Relaxed structures: CeNiAs

Films of CeNiAs with (11-20) faces were cut to different thicknesses. Each has the bulk's composition, and bare surfaces. Indices refer to the conventional cell of the ordered crystal (P63/mmc). The in-plane lattice was held at the bulk's, and all atoms relaxed.

The (11-20) surface of CeNiAs (P63/mmc), 4.0 Å film, spin-polarized, relaxed in PBEsol:
12
Lattice="7.868 0 0 0 6.9951 0 0 0 15.0193" pbc="T T F"
As 5.876 1.175 6.261
As 1.942 5.82 6.261
Ni 1.942 1.112 6.74
Ni 5.876 5.883 6.74
Ce 3.909 3.498 6.776
Ce 7.843 3.498 6.776
Ce 3.909 0 8.243
Ce 7.843 0 8.243
Ni 5.876 2.386 8.279
Ni 1.942 4.609 8.279
As 1.942 2.323 8.758
As 5.876 4.673 8.758

The (11-20) surface of CeNiAs (P63/mmc), 6.1 Å film, spin-polarized, relaxed in PBEsol:
18
Lattice="7.868 0 0 0 6.9951 0 0 0 17.0387" pbc="T T F"
As 5.876 1.255 6.381
As 1.942 5.741 6.381
Ce 3.909 3.498 6.585
Ce 7.843 3.498 6.585
Ni 1.942 1.035 6.744
Ni 5.876 5.96 6.744
Ce 3.909 0 8.519
Ce 7.843 0 8.519
Ni 5.876 2.236 8.519
As 1.942 2.463 8.519
As 5.876 4.533 8.519
Ni 1.942 4.76 8.519
Ni 1.942 1.035 10.294
Ni 5.876 5.96 10.294
Ce 3.909 3.498 10.454
Ce 7.843 3.498 10.454
As 5.876 1.255 10.658
As 1.942 5.741 10.658

The (11-20) surface of CeNiAs (P63/mmc), 8.1 Å film, spin-polarized, relaxed in PBEsol:
24
Lattice="7.868 0 0 0 6.9951 0 0 0 19.058" pbc="T T F"
As 5.876 1.259 6.342
As 1.942 5.736 6.342
Ce 3.909 3.498 6.647
Ce 7.843 3.498 6.647
Ni 1.942 1.034 6.741
Ni 5.876 5.961 6.741
Ce 3.909 0 8.406
Ce 7.843 0 8.406
Ni 5.876 2.284 8.484
Ni 1.942 4.711 8.484
As 1.942 2.405 8.595
As 5.876 4.59 8.595
As 5.876 1.093 10.463
As 1.942 5.902 10.463
Ni 1.942 1.213 10.574
Ni 5.876 5.782 10.574
Ce 3.909 3.498 10.652
Ce 7.843 3.498 10.652
Ni 5.876 2.464 12.317
Ni 1.942 4.532 12.317
Ce 3.909 0 12.411
Ce 7.843 0 12.411
As 1.942 2.238 12.716
As 5.876 4.757 12.716
